Relaxed structures: PtNiAl2

In PtNiAl2, one Pt atom in 8 was replaced by Ga, Pd or Au. All runs used one cell of 32 atoms, in which the atoms and the lattice relaxed.

PtNiAl2 (I4/mmm), relaxed in r2SCAN:
{"group": "I4/mmm", "cell": {"a": 4.11, "c": 12.53}, "sites": [["Al", "4c", 0, 0.5, 0], ["Al", "4d", 0, 0.5, 0.25], ["Ni", "4e", 0, 0, 0.1147], ["Pt", "4e", 0, 0, 0.369]]}

PtNiAl2 (I4/mmm), relaxed in PBEsol:
{"group": "I4/mmm", "cell": {"a": 4.104, "c": 12.507}, "sites": [["Al", "4c", 0, 0.5, 0], ["Al", "4d", 0, 0.5, 0.25], ["Ni", "4e", 0, 0, 0.1154], ["Pt", "4e", 0, 0, 0.3695]]}

Ga substituting for Pt in PtNiAl2 (I4/mmm), 1 in 8, relaxed in r2SCAN:
{"group": "I4mm", "cell": {"a": 5.846, "c": 24.865}, "sites": [["Al", "8c", 0.2437, 0.2437, 0.001], ["Al", "8c", 0.2469, 0.2469, 0.6253], ["Al", "8c", 0.2485, 0.2485, 0.8738], ["Al", "8c", 0.2493, 0.2493, 0.2498], ["Ga", "2a", 0, 0, 0.4369], ["Ni", "2a", 0, 0, 0.1925], ["Ni", "2a", 0, 0, 0.3081], ["Ni", "2a", 0, 0, 0.6928], ["Ni", "2a", 0, 0, 0.8068], ["Ni", "4b", 0, 0.5, 0.0562], ["Ni", "4b", 0, 0.5, 0.4421], ["Pt", "2a", 0, 0, 0.069], ["Pt", "2a", 0, 0, 0.5634], ["Pt", "2a", 0, 0, 0.933], ["Pt", "4b", 0, 0.5, 0.1846], ["Pt", "4b", 0, 0.5, 0.3158]]}

Ga substituting for Pt in PtNiAl2 (I4/mmm), 1 in 8, relaxed in PBEsol:
{"group": "I4mm", "cell": {"a": 5.839, "c": 24.83}, "sites": [["Al", "8c", 0.244, 0.244, 0.0011], ["Al", "8c", 0.2471, 0.2471, 0.6254], ["Al", "8c", 0.2481, 0.2481, 0.8738], ["Al", "8c", 0.2492, 0.2492, 0.2498], ["Ga", "2a", 0, 0, 0.4368], ["Ni", "2a", 0, 0, 0.1923], ["Ni", "2a", 0, 0, 0.3083], ["Ni", "2a", 0, 0, 0.6924], ["Ni", "2a", 0, 0, 0.8067], ["Ni", "4b", 0, 0.5, 0.0565], ["Ni", "4b", 0, 0.5, 0.4419], ["Pt", "2a", 0, 0, 0.0688], ["Pt", "2a", 0, 0, 0.5635], ["Pt", "2a", 0, 0, 0.9335], ["Pt", "4b", 0, 0.5, 0.1848], ["Pt", "4b", 0, 0.5, 0.3155]]}

Pd substituting for Pt in PtNiAl2 (I4/mmm), 1 in 8, relaxed in r2SCAN:
{"group": "I4mm", "cell": {"a": 5.823, "c": 24.917}, "sites": [["Al", "8c", 0.2462, 0.2462, 0.9998], ["Al", "8c", 0.2466, 0.2466, 0.3752], ["Al", "8c", 0.2473, 0.2473, 0.6249], ["Al", "8c", 0.2499, 0.2499, 0.7501], ["Ni", "2a", 0, 0, 0.1917], ["Ni", "2a", 0, 0, 0.3075], ["Ni", "2a", 0, 0, 0.6933], ["Ni", "2a", 0, 0, 0.809], ["Ni", "4b", 0, 0.5, 0.0575], ["Ni", "4b", 0, 0.5, 0.4418], ["Pd", "2a", 0, 0, 0.4376], ["Pt", "2a", 0, 0, 0.0675], ["Pt", "2a", 0, 0, 0.5627], ["Pt", "2a", 0, 0, 0.932], ["Pt", "4b", 0, 0.5, 0.1845], ["Pt", "4b", 0, 0.5, 0.3155]]}

Pd substituting for Pt in PtNiAl2 (I4/mmm), 1 in 8, relaxed in PBEsol:
{"group": "I4mm", "cell": {"a": 5.818, "c": 24.855}, "sites": [["Al", "8c", 0.2466, 0.2466, 0.9998], ["Al", "8c", 0.2466, 0.2466, 0.3752], ["Al", "8c", 0.2476, 0.2476, 0.6249], ["Al", "8c", 0.2498, 0.2498, 0.7501], ["Ni", "2a", 0, 0, 0.1914], ["Ni", "2a", 0, 0, 0.3077], ["Ni", "2a", 0, 0, 0.6928], ["Ni", "2a", 0, 0, 0.8094], ["Ni", "4b", 0, 0.5, 0.0578], ["Ni", "4b", 0, 0.5, 0.4415], ["Pd", "2a", 0, 0, 0.4377], ["Pt", "2a", 0, 0, 0.067], ["Pt", "2a", 0, 0, 0.5627], ["Pt", "2a", 0, 0, 0.9325], ["Pt", "4b", 0, 0.5, 0.1848], ["Pt", "4b", 0, 0.5, 0.3152]]}

Au substituting for Pt in PtNiAl2 (I4/mmm), 1 in 8, relaxed in r2SCAN:
{"group": "I4mm", "cell": {"a": 5.834, "c": 25.055}, "sites": [["Al", "8c", 0.2462, 0.2462, 0.8736], ["Al", "8c", 0.2464, 0.2464, 0.0014], ["Al", "8c", 0.2486, 0.2486, 0.6255], ["Al", "8c", 0.2494, 0.2494, 0.2495], ["Au", "2a", 0, 0, 0.4341], ["Ni", "2a", 0, 0, 0.1921], ["Ni", "2a", 0, 0, 0.3065], ["Ni", "2a", 0, 0, 0.6924], ["Ni", "2a", 0, 0, 0.8055], ["Ni", "4b", 0, 0.5, 0.0571], ["Ni", "4b", 0, 0.5, 0.4436], ["Pt", "2a", 0, 0, 0.0681], ["Pt", "2a", 0, 0, 0.5657], ["Pt", "2a", 0, 0, 0.934], ["Pt", "4b", 0, 0.5, 0.1847], ["Pt", "4b", 0, 0.5, 0.3154]]}

Au substituting for Pt in PtNiAl2 (I4/mmm), 1 in 8, relaxed in PBEsol:
{"group": "I4mm", "cell": {"a": 5.828, "c": 24.997}, "sites": [["Al", "8c", 0.2461, 0.2461, 0.8736], ["Al", "8c", 0.2467, 0.2467, 0.0013], ["Al", "8c", 0.2488, 0.2488, 0.6255], ["Al", "8c", 0.2493, 0.2493, 0.2496], ["Au", "2a", 0, 0, 0.4343], ["Ni", "2a", 0, 0, 0.1919], ["Ni", "2a", 0, 0, 0.3069], ["Ni", "2a", 0, 0, 0.6921], ["Ni", "2a", 0, 0, 0.8057], ["Ni", "4b", 0, 0.5, 0.0573], ["Ni", "4b", 0, 0.5, 0.4432], ["Pt", "2a", 0, 0, 0.0677], ["Pt", "2a", 0, 0, 0.5656], ["Pt", "2a", 0, 0, 0.9345], ["Pt", "4b", 0, 0.5, 0.185], ["Pt", "4b", 0, 0.5, 0.3151]]}
